Relaxed structures: Cs2KCuF6

In Cs2KCuF6, every Cu atom was replaced by Ag or Au. Each began in the structure of Cs2KCuF6, and the atoms and the lattice relaxed within its symmetry.

Cs2KCuF6 (Fm-3m), spin-polarized, relaxed in OFR2 (VASP):
{"group": "Fm-3m", "cell": {"a": 8.88}, "sites": [["Cs", "8c", 0.25, 0.25, 0.25], ["Cu", "4b", 0, 0, 0.5], ["F", "24e", 0, 0, 0.285], ["K", "4a", 0, 0, 0]]}

Cs2KCuF6 (Fm-3m), spin-polarized, relaxed in HSEsol (our DFT code):
{"group": "Fm-3m", "cell": {"a": 8.868}, "sites": [["Cs", "8c", 0.25, 0.25, 0.25], ["Cu", "4b", 0, 0, 0.5], ["F", "24e", 0, 0, 0.2881], ["K", "4a", 0, 0, 0]]}

Cs2KCuF6 (Fm-3m), spin-polarized, relaxed in LDA (SIESTA):
{"group": "Fm-3m", "cell": {"a": 8.687}, "sites": [["Cs", "8c", 0.25, 0.25, 0.25], ["Cu", "4b", 0, 0, 0.5], ["F", "24e", 0, 0, 0.2818], ["K", "4a", 0, 0, 0]]}

Cs2KAgF6 (Fm-3m), relaxed in OFR2 (VASP):
{"group": "Fm-3m", "cell": {"a": 9.133}, "sites": [["Ag", "4b", 0, 0, 0.5], ["Cs", "8c", 0.25, 0.25, 0.25], ["F", "24e", 0, 0, 0.2722], ["K", "4a", 0, 0, 0]]}

Cs2KAgF6 (Fm-3m), relaxed in HSE06 (our DFT code):
{"group": "Fm-3m", "cell": {"a": 9.299}, "sites": [["Ag", "4b", 0, 0, 0.5], ["Cs", "8c", 0.25, 0.25, 0.25], ["F", "24e", 0, 0, 0.2757], ["K", "4a", 0, 0, 0]]}

Cs2KAgF6 (Fm-3m), relaxed in HSEsol (our DFT code):
{"group": "Fm-3m", "cell": {"a": 9.132}, "sites": [["Ag", "4b", 0, 0, 0.5], ["Cs", "8c", 0.25, 0.25, 0.25], ["F", "24e", 0, 0, 0.2744], ["K", "4a", 0, 0, 0]]}

Cs2KAuF6 (Fm-3m), relaxed in r2SCAN (our DFT code):
{"group": "Fm-3m", "cell": {"a": 9.275}, "sites": [["Au", "4b", 0, 0, 0.5], ["Cs", "8c", 0.25, 0.25, 0.25], ["F", "24e", 0, 0, 0.2711], ["K", "4a", 0, 0, 0]]}

Cs2KAuF6 (Fm-3m), relaxed in PBEsol (our DFT code):
{"group": "Fm-3m", "cell": {"a": 9.24}, "sites": [["Au", "4b", 0, 0, 0.5], ["Cs", "8c", 0.25, 0.25, 0.25], ["F", "24e", 0, 0, 0.2706], ["K", "4a", 0, 0, 0]]}

Cs2KAuF6 (Fm-3m), relaxed in OFR2 (VASP):
{"group": "Fm-3m", "cell": {"a": 9.2}, "sites": [["Au", "4b", 0, 0, 0.5], ["Cs", "8c", 0.25, 0.25, 0.25], ["F", "24e", 0, 0, 0.2695], ["K", "4a", 0, 0, 0]]}

Cs2KAuF6 (Fm-3m), relaxed in HSE06 (our DFT code):
{"group": "Fm-3m", "cell": {"a": 9.362}, "sites": [["Au", "4b", 0, 0, 0.5], ["Cs", "8c", 0.25, 0.25, 0.25], ["F", "24e", 0, 0, 0.2735], ["K", "4a", 0, 0, 0]]}

Cs2KAuF6 (Fm-3m), relaxed in HSEsol (our DFT code):
{"group": "Fm-3m", "cell": {"a": 9.201}, "sites": [["Au", "4b", 0, 0, 0.5], ["Cs", "8c", 0.25, 0.25, 0.25], ["F", "24e", 0, 0, 0.272], ["K", "4a", 0, 0, 0]]}

Cs2KAuF6 (Fm-3m), relaxed in LDA (SIESTA):
{"group": "Fm-3m", "cell": {"a": 9.001}, "sites": [["Au", "4b", 0, 0, 0.5], ["Cs", "8c", 0.25, 0.25, 0.25], ["F", "24e", 0, 0, 0.2664], ["K", "4a", 0, 0, 0]]}

Cs2KAuF6 (Fm-3m), held on the lattice of Cs2KCuF6, relaxed in r2SCAN (our DFT code):
{"group": "Fm-3m", "cell": {"a": 8.947}, "sites": [["Au", "4b", 0, 0, 0.5], ["Cs", "8c", 0.25, 0.25, 0.25], ["F", "24e", 0, 0, 0.2664], ["K", "4a", 0, 0, 0]]}

Cs2KAuF6 (Fm-3m), held on the lattice of Cs2KCuF6, relaxed in PBEsol (our DFT code):
{"group": "Fm-3m", "cell": {"a": 8.92}, "sites": [["Au", "4b", 0, 0, 0.5], ["Cs", "8c", 0.25, 0.25, 0.25], ["F", "24e", 0, 0, 0.2658], ["K", "4a", 0, 0, 0]]}

Cs2KAuF6 (Fm-3m), held on the lattice of Cs2KCuF6, relaxed in OFR2 (VASP):
{"group": "Fm-3m", "cell": {"a": 8.879}, "sites": [["Au", "4b", 0, 0, 0.5], ["Cs", "8c", 0.25, 0.25, 0.25], ["F", "24e", 0, 0, 0.265], ["K", "4a", 0, 0, 0]]}

Cs2KAuF6 (Fm-3m), held on the lattice of Cs2KCuF6, relaxed in HSE06 (our DFT code):
{"group": "Fm-3m", "cell": {"a": 9.026}, "sites": [["Au", "4b", 0, 0, 0.5], ["Cs", "8c", 0.25, 0.25, 0.25], ["F", "24e", 0, 0, 0.2684], ["K", "4a", 0, 0, 0]]}

Cs2KAuF6 (Fm-3m), held on the lattice of Cs2KCuF6, relaxed in HSEsol (our DFT code):
{"group": "Fm-3m", "cell": {"a": 8.869}, "sites": [["Au", "4b", 0, 0, 0.5], ["Cs", "8c", 0.25, 0.25, 0.25], ["F", "24e", 0, 0, 0.2669], ["K", "4a", 0, 0, 0]]}
